Relaxed structures from a DFT study of interstitial Li in GeTe (R3m)

They can include metastable forms and reference structures, such as a clean host or a free molecule. Learned potentials proposed many of the starting structures, and made any amorphous part.

A periodic cell (Ge25LiTe25, charge +1), relaxed in r2SCAN+rVV10:
51
Lattice="0 0 -10.8076 10.4285 6.0209 -3.6025 0 -12.0418 -3.6025" pbc="T T T"
Ge 8.31 -4.846 -14.473
Ge 10.393 -1.212 -14.451
Ge 8.321 2.24 -14.427
Te 2.071 -6.013 -12.976
Te 6.247 -6.012 -12.977
Te 4.166 -2.401 -12.968
Te 0.009 -9.603 -12.93
Te 8.349 -2.395 -12.948
Te 6.255 1.195 -12.946
Te 8.365 4.824 -12.827
Ge 4.109 -7.237 -10.911
Ge 2.046 -3.63 -10.901
Ge 6.198 -3.64 -10.896
Ge 10.426 -3.624 -10.901
Ge 8.304 -0.084 -10.892
Ge 4.137 -0.027 -10.867
Ge 6.22 3.584 -10.877
Ge 10.392 3.592 -10.867
Ge 0.082 0.045 -10.755
Te 2.094 -8.423 -9.36
Te 4.178 -4.823 -9.351
Te 8.349 -4.736 -9.42
Te 6.264 -1.219 -9.374
Te 4.168 2.405 -9.351
Te 8.347 2.393 -9.369
Te 0.01 -4.803 -9.349
Te 2.119 -1.212 -9.333
Li 8.33 -7.225 -8.312
Ge 8.293 4.774 -7.508
Ge 2.044 -6.05 -7.255
Ge 8.307 -2.457 -7.3
Ge 6.226 1.139 -7.305
Ge 2.085 1.2 -7.276
Ge 10.371 1.158 -7.289
Ge 6.103 -5.976 -7.214
Ge 4.142 -2.454 -7.25
Te 6.201 3.575 -5.876
Te 0.007 -7.233 -5.758
Te 0.018 0.009 -5.751
Te 4.183 -0.005 -5.759
Te 4.158 -7.232 -5.74
Te 2.102 -3.614 -5.745
Te 6.272 -3.605 -5.736
Te 8.344 0.004 -5.744
Ge 2.045 -8.456 -3.656
Ge 4.084 -4.824 -3.688
Ge 2.076 -1.198 -3.704
Ge 6.213 -1.231 -3.653
Ge 4.138 2.376 -3.682
Te 0.065 -2.438 -2.224
Te 2.098 1.21 -2.145

A periodic cell (Ge25LiTe25, charge -1), relaxed in r2SCAN+rVV10:
51
Lattice="0 0 -10.8076 10.4285 6.0209 -3.6025 0 -12.0418 -3.6025" pbc="T T T"
Te 10.427 -3.643 -16.472
Ge 8.395 -4.812 -14.558
Ge 10.416 -1.249 -14.444
Te 2.113 -6.013 -12.924
Te 6.246 -6.026 -12.884
Te 10.39 -6.041 -12.855
Te 4.186 -2.4 -12.942
Te 8.355 -2.42 -12.92
Te 6.242 1.206 -12.875
Te 8.36 4.827 -12.891
Ge 4.255 -7.026 -11.026
Ge 8.356 -7.215 -10.914
Ge 6.272 -3.655 -10.886
Ge 2.027 -3.634 -10.87
Ge 4.173 0.032 -10.937
Ge 8.325 -0.023 -10.865
Ge 6.27 3.62 -10.936
Li 4.152 -9.635 -10.166
Te 4.176 2.409 -9.374
Te 0.016 -4.803 -9.321
Te 4.195 -4.802 -9.341
Te 8.337 -4.838 -9.271
Te 2.066 -1.192 -9.275
Te 6.283 -1.189 -9.322
Te 8.34 2.404 -9.286
Te 1.978 -8.406 -9.23
Ge 1.881 1.085 -7.366
Ge 6.471 1.175 -7.413
Ge 0.035 -9.631 -7.329
Ge 2.057 -6.066 -7.277
Ge 6.304 -6.051 -7.326
Ge 8.302 -2.461 -7.269
Ge 0.03 -2.365 -7.345
Ge 10.404 1.236 -7.282
Ge 4.131 -2.403 -7.241
Te 0.018 -7.222 -5.728
Te 4.16 -7.246 -5.663
Te 2.088 -3.6 -5.721
Te 6.279 -3.613 -5.713
Te 8.375 0.009 -5.745
Te 10.418 3.624 -5.678
Te 4.151 -0.101 -5.638
Te 6.34 3.661 -5.648
Ge 0.011 -12.034 -3.73
Ge 2.119 -8.446 -3.743
Ge 4.147 -4.832 -3.666
Ge 2.102 -1.174 -3.724
Ge 6.206 -1.214 -3.673
Ge 8.338 2.46 -3.715
Ge 4.184 2.415 -3.622
Te 2.088 1.203 -2.074

A periodic cell (Ge25LiTe25, atomic moments summing to 0.5 μB), relaxed in r2SCAN+rVV10:
51
Lattice="0 0 -10.8076 10.4285 6.0209 -3.6025 0 -12.0418 -3.6025" pbc="T T T"
Te 8.36 -7.213 -16.52
Te 10.421 -3.637 -16.489
Ge 6.263 -8.421 -14.498
Ge 8.36 -4.794 -14.543
Ge 10.412 -1.241 -14.442
Te 4.187 -9.622 -13.021
Te 2.115 -6.016 -12.934
Te 6.244 -6.017 -12.891
Te 10.401 -6.032 -12.921
Te 4.186 -2.405 -12.949
Te 8.352 -2.416 -12.934
Te 6.255 1.214 -12.91
Ge 4.25 -7.008 -11.013
Ge 1.894 -10.945 -10.903
Ge 8.337 -7.222 -10.857
Ge 2.031 -3.631 -10.858
Ge 6.272 -3.647 -10.869
Ge 4.161 0.002 -10.904
Ge 8.325 -0.023 -10.855
Li 4.17 -9.623 -10.204
Te 1.988 -8.397 -9.255
Te 0.014 -4.808 -9.328
Te 4.191 -4.794 -9.345
Te 8.354 -4.817 -9.296
Te 2.068 -1.199 -9.293
Te 6.28 -1.191 -9.332
Te 8.343 2.399 -9.297
Ge 6.479 1.151 -7.395
Ge 0.03 -9.614 -7.316
Ge 2.057 -6.064 -7.265
Ge 6.285 -6.036 -7.3
Ge 10.408 -6.029 -7.29
Ge 8.31 -2.457 -7.258
Ge 0.029 -2.403 -7.32
Ge 10.418 1.228 -7.267
Ge 4.144 -9.645 -7.193
Ge 4.138 -2.415 -7.243
Te 2.087 -10.836 -5.698
Te 0.015 -7.225 -5.733
Te 4.17 -7.234 -5.697
Te 2.093 -3.606 -5.732
Te 6.276 -3.612 -5.723
Te 4.167 -0.098 -5.672
Te 8.386 0.003 -5.748
Te 6.352 3.666 -5.683
Ge 2.085 -8.438 -3.713
Ge 4.152 -4.835 -3.659
Ge 2.113 -1.188 -3.709
Ge 6.211 -1.214 -3.661
Ge 8.343 2.435 -3.686
Te 0.011 -2.395 -2.107

A periodic cell (Ge25LiTe25, charge +1), relaxed in r2SCAN+rVV10:
51
Lattice="0 0 -10.8076 10.4285 6.0209 -3.6025 0 -12.0418 -3.6025" pbc="T T T"
Te 8.359 -7.21 -16.572
Ge 8.367 -4.801 -14.537
Ge 10.39 -1.199 -14.472
Te 6.283 -5.923 -13.066
Te 0.016 -9.611 -12.985
Te 2.105 -6.018 -12.968
Te 4.175 -2.412 -12.995
Te 8.355 -2.394 -12.982
Te 6.264 1.203 -12.988
Li 6.126 -8.343 -11.959
Ge 6.249 3.585 -11.114
Ge 2.068 -10.842 -10.9
Ge 2.055 -3.624 -10.87
Ge 6.237 -3.635 -10.913
Ge 10.394 -3.618 -10.866
Ge 4.152 -0.055 -10.933
Ge 8.308 -0.029 -10.907
Ge 4.01 -7.153 -10.815
Te 4.126 2.366 -9.498
Te 0.017 -12.019 -9.378
Te 2.074 -8.409 -9.355
Te 0.021 -4.805 -9.358
Te 4.177 -4.793 -9.36
Te 2.106 -1.197 -9.373
Te 6.265 -1.19 -9.372
Te 8.391 2.402 -9.436
Te 8.354 -4.782 -9.344
Ge 4.136 -9.644 -7.28
Ge 2.025 -6.01 -7.288
Ge 6.231 -6.039 -7.275
Ge 0.004 -2.391 -7.305
Ge 4.141 -2.418 -7.266
Ge 8.311 -2.411 -7.271
Ge 10.388 1.206 -7.298
Ge 6.234 1.082 -7.226
Ge 8.406 4.852 -7.176
Te 2.077 -10.835 -5.762
Te 0 -7.207 -5.779
Te 4.166 -7.207 -5.782
Te 2.093 -3.593 -5.777
Te 6.269 -3.588 -5.761
Te 4.169 0 -5.757
Te 8.364 0.014 -5.752
Te 6.284 3.622 -5.643
Ge 0.016 -12.031 -3.678
Ge 2.041 -8.423 -3.723
Ge 4.125 -4.827 -3.71
Ge 6.225 -1.266 -3.695
Ge 2.053 -1.216 -3.67
Ge 8.323 2.395 -3.676
Te 0.029 -2.405 -2.139

A periodic cell (Ge25LiTe25, charge +1), relaxed in r2SCAN+rVV10:
51
Lattice="0 0 -10.8076 10.4285 6.0209 -3.6025 0 -12.0418 -3.6025" pbc="T T T"
Ge 8.313 -4.806 -14.471
Ge 10.4 -1.218 -14.448
Te 4.193 -2.4 -12.957
Te 0.014 -9.632 -12.931
Te 2.098 -6.005 -12.95
Te 6.271 -6.009 -12.933
Te 8.363 -2.405 -12.928
Te 6.288 1.216 -12.939
Te 8.36 4.824 -12.937
Ge 1.913 -10.936 -10.926
Ge 8.339 -7.225 -10.86
Ge 4.14 -7.019 -10.927
Ge 2.042 -3.633 -10.862
Ge 6.27 -3.635 -10.88
Ge 10.418 -3.606 -10.871
Ge 4.142 -0.027 -10.871
Ge 8.332 -0.019 -10.85
Ge 6.245 3.603 -10.877
Ge 10.419 3.578 -10.867
Te 4.183 2.414 -9.436
Te 10.421 6.014 -9.354
Te 2.028 -8.348 -9.316
Te 0.019 -4.806 -9.336
Te 4.202 -4.769 -9.345
Te 8.372 -4.802 -9.342
Te 2.093 -1.199 -9.329
Te 6.279 -1.201 -9.341
Te 8.36 2.413 -9.325
Ge 2.062 -6.031 -7.253
Ge 6.255 -6.041 -7.261
Ge 8.303 -2.447 -7.259
Ge 6.426 1.065 -7.32
Ge 10.416 1.228 -7.278
Ge 4.147 -2.434 -7.246
Li 4.193 2.415 -6.609
Te 0.021 -7.209 -5.748
Te 4.198 -7.208 -5.735
Te 2.099 -3.599 -5.725
Te 6.28 -3.605 -5.729
Te 4.217 -0.098 -5.713
Te 8.406 -0.006 -5.743
Te 6.365 3.674 -5.71
Ge 2.049 -8.446 -3.67
Ge 4.147 -4.821 -3.653
Ge 2.082 -1.214 -3.669
Ge 6.235 -1.222 -3.65
Ge 8.327 2.412 -3.662
Ge 4.158 2.396 -3.562
Ge 10.389 5.996 -3.645
Te 0.026 -2.389 -2.138
Te 2.102 1.212 -2.126

A periodic cell (Ge25LiTe25, atomic moments summing to 0.5 μB), relaxed in r2SCAN+rVV10:
51
Lattice="0 0 -10.8076 10.4285 6.0209 -3.6025 0 -12.0418 -3.6025" pbc="T T T"
Te 10.402 -3.628 -16.583
Ge 8.279 -4.836 -14.508
Ge 10.363 -1.229 -14.47
Ge 4.099 -4.98 -14.417
Te 2.035 -6.049 -12.957
Te 6.244 -6.04 -12.958
Te 8.321 4.8 -12.973
Te 8.31 -2.422 -12.941
Te 6.234 1.175 -12.947
Te 10.371 1.164 -12.924
Te 4.107 -2.451 -12.784
Ge 2.09 -3.616 -10.951
Ge 2.006 -10.87 -10.918
Ge 4.116 -7.298 -10.894
Ge 6.202 -3.62 -10.914
Ge 10.38 -3.647 -10.873
Ge 4.133 -0.058 -10.911
Ge 8.364 0.006 -10.938
Ge 6.202 3.578 -10.876
Ge 10.393 3.588 -10.932
Te 2.063 -8.451 -9.378
Te 4.143 -4.842 -9.361
Te 8.335 -4.828 -9.358
Te 2.06 -1.226 -9.36
Te 10.421 -1.216 -9.373
Te 4.158 2.394 -9.357
Te 8.335 2.4 -9.377
Te 10.414 5.997 -9.361
Te 6.214 -1.231 -9.336
Ge 4.162 -2.426 -7.534
Ge 6.196 -6.082 -7.313
Ge 2.055 -6.039 -7.338
Ge 10.35 -6.046 -7.29
Ge 8.33 -2.385 -7.329
Ge 6.267 1.174 -7.32
Ge 8.29 4.783 -7.274
Te 6.306 -3.659 -5.851
Te 2.067 -10.844 -5.753
Te 4.147 -7.233 -5.759
Te 1.988 -3.677 -5.773
Te 4.159 0.054 -5.849
Te 6.238 3.584 -5.774
Te 8.315 -0.02 -5.703
Te 10.38 3.573 -5.749
Li 4.19 -2.41 -4.649
Ge 0.004 -4.819 -3.813
Ge 6.438 -1.108 -3.764
Ge 2.031 -8.467 -3.669
Ge 4.13 2.351 -3.709
Ge 8.293 2.358 -3.661
Ge 1.925 -1.199 -3.591

A periodic cell (Ge25LiTe25, charge -1), relaxed in r2SCAN+rVV10:
51
Lattice="0 0 -10.8076 10.4285 6.0209 -3.6025 0 -12.0418 -3.6025" pbc="T T T"
Te 8.259 -7.188 -16.232
Te 10.177 -3.559 -16.106
Ge 6.308 -8.369 -14.508
Ge 0.419 -11.373 -14.41
Ge 8.308 -4.788 -14.432
Ge 10.4 -1.151 -14.362
Ge 8.318 2.338 -14.351
Te 4.084 -9.643 -12.887
Te 2.05 -6.02 -12.855
Te 10.414 -5.99 -12.891
Te 4.173 -2.382 -12.919
Te 6.27 1.254 -12.936
Te 6.174 -6.025 -12.802
Te 8.307 -2.345 -12.828
Ge 8.38 -7.157 -11.055
Ge 2.048 -3.707 -10.964
Ge 2.137 -10.803 -10.934
Ge 4.223 -7.181 -10.942
Ge 6.267 -3.607 -10.876
Ge 8.365 -0.051 -10.828
Ge 4.164 -0.029 -10.767
Ge 10.372 3.656 -10.849
Te 6.318 -8.345 -9.373
Te 8.415 -4.655 -9.38
Te 2.112 -8.361 -9.314
Te 4.188 -4.779 -9.283
Te 0.018 -4.741 -9.279
Te 6.296 -1.167 -9.284
Te 2.073 -1.094 -9.317
Te 8.359 2.452 -9.297
Li 8.677 -6.99 -8.042
Ge 0.083 -9.57 -7.369
Ge 2.091 -6.074 -7.254
Ge 4.125 -2.407 -7.285
Ge 6.248 1.244 -7.303
Ge 6.077 -6.018 -7.187
Ge 10.413 1.189 -7.231
Ge 8.27 -2.438 -7.148
Te 0.046 -7.237 -5.703
Te 4.138 -7.245 -5.694
Te 2.116 -3.6 -5.727
Te 6.204 -3.572 -5.683
Te 4.221 0.064 -5.748
Te 8.332 0.093 -5.671
Ge 4.305 2.463 -3.902
Ge 1.896 -9.116 -3.842
Ge 2.125 -1.284 -3.785
Ge 4.052 -4.869 -3.562
Ge 6.226 -1.219 -3.634
Te 2.309 1.251 -2.421
Te 0.117 -2.388 -2.216

A periodic cell (Ge50LiTe50, charge +1), relaxed in r2SCAN+rVV10:
101
Lattice="10.4285 -6.0209 -7.205 0 12.0418 -7.205 10.4285 6.0209 7.205" pbc="T T T"
Ge 10.514 6.058 -14.316
Ge 10.426 3.545 -10.852
Ge 8.349 7.178 -10.828
Ge 12.521 7.17 -10.849
Te 16.64 9.656 -9.515
Te 10.423 -1.137 -9.373
Te 8.341 2.464 -9.371
Te 12.516 2.467 -9.365
Te 6.252 6.073 -9.375
Te 10.43 6.075 -9.376
Te 14.596 6.078 -9.375
Te 4.171 9.702 -9.37
Te 12.51 9.704 -9.368
Te 8.344 9.718 -9.335
Li 18.773 10.847 -8.3
Ge 10.416 1.143 -7.252
Ge 6.258 8.341 -7.257
Ge 10.442 8.341 -7.259
Ge 14.61 8.369 -7.284
Ge 8.354 11.915 -7.284
Ge 4.193 11.983 -7.253
Ge 12.512 11.981 -7.256
Ge 8.351 4.753 -7.246
Ge 12.516 4.76 -7.248
Ge 16.608 12.078 -7.103
Te 10.436 -3.523 -5.754
Te 8.341 0.053 -5.774
Te 12.501 0.064 -5.784
Te 6.261 3.672 -5.768
Te 10.423 3.672 -5.772
Te 14.591 3.675 -5.778
Te 4.154 7.281 -5.785
Te 8.342 7.274 -5.77
Te 12.532 7.283 -5.787
Te 16.681 7.277 -5.79
Te 6.261 10.87 -5.795
Te 10.428 10.866 -5.8
Te 2.113 10.903 -5.735
Te 14.57 10.898 -5.733
Te 18.76 10.953 -5.607
Ge 14.556 -1.234 -3.701
Ge 8.35 2.355 -3.65
Ge 16.67 2.367 -3.669
Ge 6.27 5.952 -3.659
Ge 10.432 5.953 -3.659
Ge 18.776 5.963 -3.652
Ge 8.349 9.552 -3.655
Ge 10.441 13.145 -3.681
Ge 6.261 13.151 -3.68
Ge 6.269 -1.231 -3.608
Ge 10.43 -1.228 -3.606
Ge 4.163 2.357 -3.632
Ge 12.535 2.355 -3.632
Ge 2.09 5.967 -3.641
Ge 14.61 5.963 -3.641
Ge 4.176 9.565 -3.64
Ge 12.521 9.561 -3.638
Ge 16.696 9.565 -3.646
Ge 14.605 13.187 -3.642
Te 10.47 15.675 -2.319
Te 2.069 1.26 -2.154
Te 6.251 1.285 -2.157
Te 10.432 1.282 -2.154
Te 14.61 1.261 -2.159
Te 18.772 1.321 -2.225
Te 4.165 4.881 -2.172
Te 8.344 4.875 -2.181
Te 12.519 4.875 -2.174
Te 16.688 4.885 -2.167
Te 6.26 8.48 -2.173
Te 10.423 8.478 -2.17
Te 14.593 8.479 -2.159
Te 8.342 12.106 -2.157
Te 12.516 12.097 -2.167
Ge 18.78 3.544 -0.075
Ge 2.107 3.565 -0.055
Ge 10.447 3.563 -0.051
Ge 14.598 3.569 -0.055
Ge 4.149 7.182 -0.057
Ge 8.347 7.179 -0.057
Ge 12.551 7.179 -0.055
Ge 6.258 10.76 -0.057
Ge 10.441 10.758 -0.058
Ge 12.521 14.387 -0.07
Ge 6.254 3.564 -0.049
Ge 16.711 7.169 -0.046
Ge 14.613 10.775 -0.044
Ge 8.341 14.284 -0.042
Te 4.172 2.476 1.428
Te 8.341 2.45 1.403
Te 12.516 2.475 1.425
Te 6.248 6.101 1.42
Te 10.43 6.098 1.421
Te 14.613 6.089 1.424
Te 8.34 9.697 1.42
Te 12.518 9.694 1.427
Te 10.422 13.297 1.417
Te 16.677 2.498 1.452
Ge 8.354 4.677 3.297
Ge 12.571 4.787 3.502
Ge 10.455 8.388 3.536

A periodic cell (Ge50LiTe50, charge -1), relaxed in r2SCAN+rVV10:
101
Lattice="10.4285 -6.0209 -7.205 0 12.0418 -7.205 10.4285 6.0209 7.205" pbc="T T T"
Ge 10.409 3.548 -10.872
Ge 8.308 7.155 -10.861
Ge 12.553 7.162 -10.941
Te 14.626 6.077 -9.451
Te 10.397 -1.18 -9.38
Te 12.493 2.427 -9.42
Te 8.295 2.465 -9.396
Te 6.197 6.067 -9.372
Te 10.402 6.092 -9.406
Te 4.146 9.684 -9.362
Te 8.289 9.688 -9.379
Te 12.501 9.695 -9.404
Te 16.715 9.715 -9.428
Ge 14.755 8.426 -7.526
Ge 12.595 4.692 -7.417
Ge 8.369 4.759 -7.408
Ge 10.487 8.397 -7.428
Ge 10.389 1.127 -7.277
Ge 6.229 8.352 -7.294
Ge 16.613 11.969 -7.268
Ge 12.482 -2.489 -7.188
Ge 8.377 11.932 -7.232
Ge 12.504 11.931 -7.248
Ge 4.14 11.985 -7.197
Te 12.688 7.275 -6.176
Te 10.505 3.65 -5.935
Te 8.365 7.358 -5.878
Te 6.281 3.689 -5.804
Te 14.579 3.651 -5.787
Te 4.155 7.246 -5.794
Te 16.662 7.307 -5.816
Te 14.572 10.844 -5.787
Te 2.047 10.889 -5.762
Te 6.244 10.89 -5.758
Te 18.72 10.904 -5.773
Te 10.361 -3.564 -5.728
Te 8.301 0.087 -5.743
Te 12.446 0.057 -5.737
Te 10.433 10.848 -5.743
Li 8.862 5.136 -4.424
Ge 12.348 8.824 -3.849
Ge 6.221 -1.295 -3.661
Ge 14.655 -1.241 -3.72
Ge 2.052 5.91 -3.66
Ge 18.759 5.923 -3.661
Ge 4.153 9.535 -3.709
Ge 16.622 9.56 -3.674
Ge 6.298 13.193 -3.713
Ge 10.422 -1.289 -3.646
Ge 4.156 2.338 -3.639
Ge 8.299 2.317 -3.593
Ge 16.688 2.314 -3.644
Ge 12.481 2.367 -3.637
Ge 14.632 5.926 -3.577
Ge 10.96 6.621 -3.588
Ge 10.463 13.142 -3.611
Ge 14.5 13.147 -3.606
Ge 6.201 5.954 -3.455
Ge 8.307 9.543 -3.539
Te 6.24 1.247 -2.152
Te 2.071 1.252 -2.16
Te 10.399 1.27 -2.155
Te 14.551 1.267 -2.156
Te 18.755 1.252 -2.156
Te 14.542 8.423 -2.216
Te 8.321 12.107 -2.163
Te 10.427 15.719 -2.179
Te 4.093 4.839 -2.111
Te 16.694 4.848 -2.132
Te 12.516 4.931 -2.113
Te 6.176 8.481 -2.123
Te 12.467 12.046 -2.111
Te 8.226 4.887 -1.877
Te 10.158 8.522 -1.771
Ge 6.298 3.564 -0.07
Ge 16.678 7.181 -0.055
Ge 12.511 14.28 -0.147
Ge 10.428 3.538 -0.031
Ge 14.582 3.549 -0.023
Ge 18.723 3.537 -0.021
Ge 4.154 7.136 0.028
Ge 12.499 7.147 -0.004
Ge 8.332 7.174 -0.017
Ge 6.259 10.777 -0.006
Ge 14.591 10.765 -0.041
Ge 8.342 14.398 -0.034
Ge 10.401 17.99 -0.025
Ge 10.407 10.809 0.063
Te 14.587 6.086 1.45
Te 12.506 2.443 1.455
Te 16.642 2.449 1.461
Te 4.108 2.452 1.486
Te 8.335 2.451 1.45
Te 10.398 6.063 1.476
Te 8.279 9.708 1.538
Te 12.501 9.687 1.473
Te 10.408 13.343 1.46
Te 6.164 6.034 1.551
Ge 8.381 4.764 3.499
Ge 12.515 4.746 3.553
Ge 10.415 8.35 3.567

A periodic cell (Ge50LiTe50, atomic moments summing to 0.4 μB), relaxed in r2SCAN+rVV10:
101
Lattice="10.4285 -6.0209 -7.205 0 12.0418 -7.205 10.4285 6.0209 7.205" pbc="T T T"
Ge 10.451 3.575 -10.87
Ge 12.512 7.141 -10.865
Ge 8.324 7.202 -10.947
Te 10.46 -1.13 -9.393
Te 8.367 2.477 -9.4
Te 12.536 2.478 -9.397
Te 6.283 6.08 -9.404
Te 10.427 6.083 -9.386
Te 14.62 6.077 -9.392
Te 12.533 9.674 -9.416
Te 16.698 9.677 -9.407
Te 8.398 9.691 -9.342
Te 4.21 9.729 -9.237
Ge 10.431 1.166 -7.255
Ge 8.37 4.781 -7.267
Ge 12.516 4.779 -7.299
Ge 10.446 8.345 -7.266
Ge 6.28 8.358 -7.295
Ge 14.619 8.364 -7.272
Ge 12.527 11.946 -7.307
Ge 8.366 11.988 -7.26
Ge 4.201 12.002 -7.245
Te 10.45 -3.539 -5.785
Te 8.352 0.06 -5.78
Te 12.528 0.084 -5.773
Te 6.281 3.687 -5.782
Te 10.45 3.684 -5.781
Te 14.612 3.68 -5.792
Te 4.197 7.283 -5.794
Te 8.389 7.271 -5.753
Te 12.544 7.283 -5.772
Te 16.7 7.285 -5.787
Te 2.104 10.9 -5.793
Te 6.286 10.889 -5.786
Te 10.45 10.891 -5.786
Te 14.62 10.909 -5.779
Te 18.789 10.907 -5.795
Ge 10.455 -1.255 -3.673
Ge 14.612 -1.304 -3.7
Ge 4.201 2.351 -3.699
Ge 8.379 2.367 -3.672
Ge 12.515 2.378 -3.676
Ge 16.701 2.384 -3.678
Ge 2.118 5.969 -3.671
Ge 6.263 5.965 -3.662
Ge 10.418 5.982 -3.715
Ge 14.608 5.971 -3.68
Ge 18.817 5.986 -3.678
Ge 4.195 9.578 -3.666
Ge 8.365 9.575 -3.66
Ge 12.531 9.562 -3.677
Ge 16.708 9.563 -3.685
Ge 14.627 13.104 -3.662
Ge 6.276 13.172 -3.682
Ge 10.443 13.187 -3.689
Ge 6.36 -1.189 -3.536
Te 2.102 1.289 -2.177
Te 6.29 1.291 -2.167
Te 10.452 1.274 -2.183
Te 14.615 1.266 -2.204
Te 18.786 1.282 -2.193
Te 4.191 4.88 -2.18
Te 8.363 4.886 -2.201
Te 12.55 4.876 -2.165
Te 16.71 4.903 -2.192
Te 6.279 8.491 -2.175
Te 10.449 8.486 -2.186
Te 14.624 8.491 -2.197
Te 8.374 12.104 -2.196
Te 12.534 12.104 -2.193
Te 10.416 15.723 -2.163
Ge 14.571 3.526 -0.348
Ge 16.702 -0.063 -0.096
Ge 10.401 3.595 -0.113
Ge 18.812 3.575 -0.1
Ge 4.185 7.186 -0.066
Ge 8.377 7.178 -0.06
Ge 12.514 7.181 -0.089
Ge 16.73 7.193 -0.09
Ge 6.267 10.77 -0.065
Ge 10.456 10.783 -0.068
Ge 14.626 10.779 -0.067
Ge 8.359 14.399 -0.058
Ge 12.539 14.389 -0.058
Ge 2.105 3.598 -0.03
Ge 6.271 3.591 -0.031
Te 12.485 2.43 1.277
Te 16.781 2.413 1.353
Te 8.36 2.482 1.425
Te 6.278 6.112 1.423
Te 10.472 6.08 1.443
Te 14.629 6.156 1.375
Te 8.372 9.694 1.415
Te 12.542 9.698 1.415
Te 10.439 13.306 1.427
Te 4.198 2.494 1.453
Li 14.621 3.632 2.449
Ge 8.34 4.77 3.535
Ge 10.434 8.399 3.537
Ge 12.437 4.856 3.635
Ge 10.443 5.98 7.135

A periodic cell (Ge50LiTe50, charge +1), relaxed in r2SCAN+rVV10:
101
Lattice="10.4285 -6.0209 -7.205 0 12.0418 -7.205 10.4285 6.0209 7.205" pbc="T T T"
Ge 10.435 3.611 -10.838
Ge 8.344 7.215 -10.848
Ge 12.515 7.228 -10.846
Te 16.641 9.605 -9.506
Te 10.433 -1.194 -9.379
Te 8.345 2.42 -9.378
Te 12.533 2.408 -9.366
Te 6.262 6.021 -9.384
Te 10.429 6.024 -9.389
Te 14.595 6.018 -9.386
Te 4.178 9.644 -9.385
Te 12.51 9.643 -9.381
Te 8.347 9.655 -9.362
Li 18.777 10.829 -8.312
Ge 10.434 8.412 -7.251
Ge 14.603 8.432 -7.27
Ge 8.344 11.973 -7.271
Ge 10.41 1.211 -7.244
Ge 8.347 4.819 -7.231
Ge 12.512 4.822 -7.246
Ge 6.253 8.414 -7.249
Te 10.437 -3.58 -5.763
Te 8.345 -0.008 -5.787
Te 12.504 0.016 -5.787
Te 6.264 3.618 -5.778
Te 10.43 3.619 -5.775
Te 14.591 3.62 -5.787
Te 4.163 7.231 -5.789
Te 8.345 7.23 -5.772
Te 12.528 7.231 -5.789
Te 16.676 7.206 -5.774
Te 2.114 10.833 -5.763
Te 6.262 10.822 -5.795
Te 10.432 10.823 -5.796
Te 14.577 10.838 -5.764
Te 18.778 10.844 -5.632
Ge 14.557 -1.179 -3.68
Ge 16.663 2.426 -3.661
Ge 6.253 13.193 -3.677
Ge 10.435 13.194 -3.678
Ge 6.268 -1.186 -3.62
Ge 10.423 -1.184 -3.615
Ge 4.172 2.411 -3.628
Ge 8.346 2.415 -3.648
Ge 12.52 2.411 -3.63
Ge 2.101 6.019 -3.623
Ge 6.266 6.012 -3.645
Ge 10.424 6.012 -3.642
Ge 14.586 6.018 -3.623
Ge 18.772 6.025 -3.632
Ge 4.176 9.621 -3.626
Ge 8.345 9.624 -3.629
Ge 12.515 9.621 -3.628
Ge 16.685 9.632 -3.632
Ge 14.602 13.25 -3.638
Te 18.777 1.263 -2.269
Te 10.482 15.626 -2.302
Te 2.081 1.204 -2.161
Te 6.261 1.221 -2.17
Te 10.432 1.226 -2.17
Te 14.612 1.205 -2.166
Te 4.177 4.822 -2.172
Te 8.345 4.819 -2.183
Te 12.512 4.818 -2.171
Te 16.684 4.827 -2.175
Te 6.267 8.423 -2.177
Te 10.424 8.426 -2.174
Te 14.587 8.424 -2.164
Te 12.52 12.038 -2.18
Te 8.345 12.059 -2.162
Ge 18.772 3.602 -0.077
Ge 4.139 7.244 -0.052
Ge 12.553 7.242 -0.055
Ge 12.516 14.45 -0.065
Ge 4.188 0.006 -0.045
Ge 12.505 0.011 -0.046
Ge 2.101 3.628 -0.04
Ge 6.252 3.619 -0.041
Ge 10.435 3.616 -0.042
Ge 14.587 3.629 -0.042
Ge 8.344 7.231 -0.045
Ge 16.709 7.231 -0.039
Ge 6.255 10.814 -0.045
Ge 10.437 10.813 -0.044
Ge 14.609 10.842 -0.042
Ge 8.349 14.312 0.02
Ge 0.092 0.06 0.056
Ge 16.604 0.059 0.055
Te 4.176 2.415 1.423
Te 8.345 2.41 1.41
Te 12.515 2.419 1.422
Te 16.678 2.439 1.438
Te 6.249 6.037 1.414
Te 10.444 6.035 1.409
Te 14.615 6.035 1.419
Te 8.345 9.632 1.422
Te 12.532 9.64 1.417
Te 10.446 13.227 1.434
Ge 8.347 4.766 3.303
Ge 12.561 4.843 3.524
Ge 10.458 8.448 3.544
